Relaxed structures: Mg2HgTe3

The amount of Ag in Mg2HgTe3 was varied, by putting it in place of one Mg atom (site 1 of 2) in cells of 36 and 12 atoms. In each cell the atoms and the lattice relaxed.

Mg2HgTe3 (Cc), relaxed in PBEsol (Quantum ESPRESSO):
{"group": "Cc", "cell": {"a": 7.914, "b": 13.702, "c": 7.936, "beta": 109.64}, "sites": [["Hg", "4a", 0.0018, 0.4156, 0.9981], ["Mg", "4a", 0.004, 0.2498, 0.5004], ["Mg", "4a", 0.4997, 0.4174, 0.4995], ["Te", "4a", 0.374, 0.0847, 0.1205], ["Te", "4a", 0.3772, 0.2526, 0.628], ["Te", "4a", 0.3817, 0.416, 0.1271]]}

Ag substituting for Mg (site 1 of 2) in Mg2HgTe3 (Cc), 8.33% Ag, relaxed in r2SCAN (VASP):
36
Lattice="-1.3003 -6.8833 -7.5102 -1.3103 6.8902 -7.5148 10.5863 -0.0052 -7.4924" pbc="T T T"
Mg 6.656 -1.142 -18.763
Te 5.386 1.151 -17.803
Mg 9.271 -5.745 -15.01
Mg 5.322 -3.426 -15.021
Hg 1.308 -1.186 -15.003
Mg 5.307 1.137 -15.01
Te 4.023 -1.15 -14.065
Te 0.017 1.2 -14.125
Te 7.96 1.155 -14.115
Te 4.003 3.415 -14.061
Te 7.941 -3.489 -14.044
Te 8.024 5.721 -14.047
Hg 4.019 -5.727 -11.3
Mg 7.983 -3.451 -11.25
Mg 0.058 -3.436 -11.27
Mg 3.975 -1.126 -11.27
Hg 7.97 1.149 -11.271
Hg 0.108 1.167 -11.276
Mg 3.997 3.441 -11.266
Te -1.285 -1.157 -10.355
Te 2.676 -3.401 -10.304
Te 6.624 -1.18 -10.345
Te 2.74 1.161 -10.292
Te -1.297 3.477 -10.311
Te 6.623 3.481 -10.302
Te 2.662 5.721 -10.348
Mg 2.695 -3.421 -7.513
Hg -1.224 -1.173 -7.506
Hg 6.643 -1.122 -7.491
Ag 2.652 1.133 -7.519
Mg -1.263 3.433 -7.52
Te 5.274 1.176 -6.603
Te 1.415 -1.149 -6.536
Te 1.335 3.38 -6.538
Mg 1.328 -1.14 -3.756
Te 0.062 1.159 -2.798

Ag substituting for Mg (site 1 of 2) in Mg2HgTe3 (Cc), 8.33% Ag, relaxed in PBEsol (Quantum ESPRESSO):
36
Lattice="-1.2958 -6.8501 -7.4697 -1.3008 6.8516 -7.4701 10.5253 -0.0036 -7.4492" pbc="T T T"
Mg 6.616 -1.142 -18.653
Te 5.347 1.144 -17.703
Mg 9.213 -5.718 -14.926
Mg 5.284 -3.422 -14.929
Hg 1.296 -1.18 -14.926
Mg 5.275 1.127 -14.919
Te 7.899 -3.462 -13.965
Te 3.983 -1.149 -13.989
Te 7.921 1.132 -14.03
Te 0.02 1.178 -14.038
Te 3.987 3.407 -13.981
Te 7.971 5.684 -13.969
Hg 4 -5.699 -11.241
Mg 0.057 -3.414 -11.211
Mg 7.936 -3.426 -11.181
Mg 3.946 -1.117 -11.203
Hg 7.924 1.144 -11.21
Hg 0.104 1.158 -11.218
Mg 3.969 3.42 -11.196
Te 6.587 -1.16 -10.277
Te -1.272 -1.141 -10.29
Te -1.277 3.446 -10.255
Te 2.653 5.704 -10.284
Te 2.668 -3.398 -10.248
Te 2.71 1.155 -10.212
Te 6.59 3.448 -10.242
Mg 2.674 -3.403 -7.466
Hg -1.222 -1.177 -7.464
Ag 2.64 1.127 -7.474
Mg -1.247 3.405 -7.473
Hg 6.606 -1.114 -7.449
Te 5.228 1.157 -6.564
Te 1.406 -1.125 -6.515
Te 1.35 3.353 -6.511
Mg 1.321 -1.132 -3.744
Te 0.053 1.157 -2.789

Ag substituting for Mg (site 1 of 2) in Mg2HgTe3 (Cc), 25% Ag, relaxed in r2SCAN (VASP):
12
Lattice="3.9661 -6.8419 -0.0385 3.9681 6.8431 -0.0352 -2.7432 0.0014 7.515" pbc="T T T"
Hg 3.976 -1.164 0.022
Te 2.626 -3.481 0.924
Te 6.665 -1.133 0.888
Te 2.608 1.17 0.865
Mg 2.607 -3.414 3.706
Hg 2.655 1.135 3.709
Mg 2.594 5.72 3.712
Te 1.268 -1.155 4.664
Te 5.31 1.156 4.665
Te 1.27 3.456 4.661
Mg 1.242 3.438 7.439
Ag 1.213 -5.712 7.473

Ag substituting for Mg (site 1 of 2) in Mg2HgTe3 (Cc), 25% Ag, relaxed in PBEsol (Quantum ESPRESSO):
12
Lattice="3.9388 -6.7991 -0.046 3.9445 6.8024 -0.0342 -2.7321 0.0053 7.4673" pbc="T T T"
Hg 3.949 -1.154 0.016
Te 2.627 -3.468 0.901
Te 6.623 -1.107 0.863
Te 2.581 1.152 0.86
Mg 2.579 -3.388 3.673
Hg 2.635 1.131 3.679
Mg 2.569 5.693 3.686
Te 1.258 -1.133 4.639
Te 1.264 3.426 4.626
Te 5.263 1.156 4.65
Ag 1.201 -5.673 7.421
Mg 1.228 3.417 7.399
